Orthorhombic LiMn2F5 from first principles

The starting structure is Materials Project mp-763331.

Method
VASP relaxed the atoms and the lattice in PBE+U, with PBE PAW potentials (Li_sv, F, Mn_pv), a 520 eV cutoff, Gaussian smearing of 0.05 eV, U = 3.9 eV on Mn d and 6×6×2 k-points along the computed cell's own vectors. r2SCAN was run once at that geometry, with no U, from the same starting spins. The spins are collinear and spin–orbit coupling is left out, so no moment has an orbital part. An atom's moment is the part within a sphere round it, so the atoms' moments needn't add up to the cell's. In a test, such moments on V to Ni lay typically 0.2 to 0.4 μB from measured ordered moments. In a test, a search of spin orders like the one below ended with antiparallel spins for three in four known antiferromagnets, and with parallel ones for seven in eight ferromagnets.

Computing times, on virtual CPUs of a shared Intel Xeon server
Method | k-points | Work | Runs | Total CPU time
PBE+U (VASP) | 6×6×2 | 1 cell of 16 atoms, relaxed | 6 | 2.3 h
r2SCAN (VASP) | 6×6×2 | 1 cell of 16 atoms, fixed geometry | 1 | 61 min
A total includes any relaxation, mostly from another method's geometry, and further runs for band edges, spin states, other properties or references, whose cells and meshes can differ.

The PBE+U formation energy is against the pure elements, each relaxed by the same method but with no U on Mn. It includes the fitted corrections of Wang et al. (2021) that the Materials Project uses: −0.462 eV for each F and −1.668 eV for each Mn. In a test on known compounds, such values lay typically 0.05 eV per atom from measured enthalpies, and over 0.18 in one case of ten. It doesn't show whether the crystal is stable against other compounds.

Results
Property | Method and value
Net spin moment of the 16-atom cell | PBE+U gives 0.00 μB, r2SCAN gives 0.00 μB
Formation energy | PBE+U gives −2.994 eV/atom
Volume | PBE+U gives 14.19 Å³ per atom

In PBE+U the state given has antiparallel spins that cancel, and a gap at the computed k-points. Its spins started with sizes of 5 μB on Mn. The crystal was first relaxed from a start with parallel spins, and two other patterns of signs were then tried at that geometry. The lower lay 3 meV per atom of Mn below the first state, so it was relaxed in its turn and is the one given. The first had parallel spins, with a net moment of 20.00 μB for this cell. So small a difference leaves the true order open. The relaxation kept the symmetry of the atoms and their starting spins. Any distortions of under 0.02 Å were then averaged out.

Structure
The crystal is orthorhombic (Cmcm). Its 16-atom cell in JSON:
{"lattice_angstrom": [[2.0644, -5.2559, 0.0], [2.0644, 5.2559, 0.0], [0.0, 0.0, 10.4603]], "species": ["Li", "Li", "F", "F", "F", "F", "F", "F", "F", "F", "F", "F", "Mn", "Mn", "Mn", "Mn"], "fractional": [[0.8268, 0.1732, 0.25], [0.1732, 0.8268, 0.75], [0.691, 0.309, 0.4331], [0.9471, 0.0529, 0.1163], [0.9471, 0.0529, 0.3837], [0.691, 0.309, 0.0669], [0.7643, 0.2357, 0.75], [0.2357, 0.7643, 0.25], [0.0529, 0.9471, 0.6163], [0.309, 0.691, 0.5669], [0.309, 0.691, 0.9331], [0.0529, 0.9471, 0.8837], [0.8599, 0.1401, 0.5694], [0.8599, 0.1401, 0.9306], [0.1401, 0.8599, 0.0694], [0.1401, 0.8599, 0.4306]]}

Spin moments in μB, in the same order of atoms:
PBE+U: 0.00 0.00 −0.02 0.00 0.00 0.02 0.00 0.00 0.00 0.02 −0.02 0.00 4.68 −4.68 4.68 −4.68
r2SCAN: 0.00 0.00 −0.03 0.01 −0.01 0.03 0.00 0.00 0.01 0.03 −0.03 −0.01 4.62 −4.62 4.62 −4.62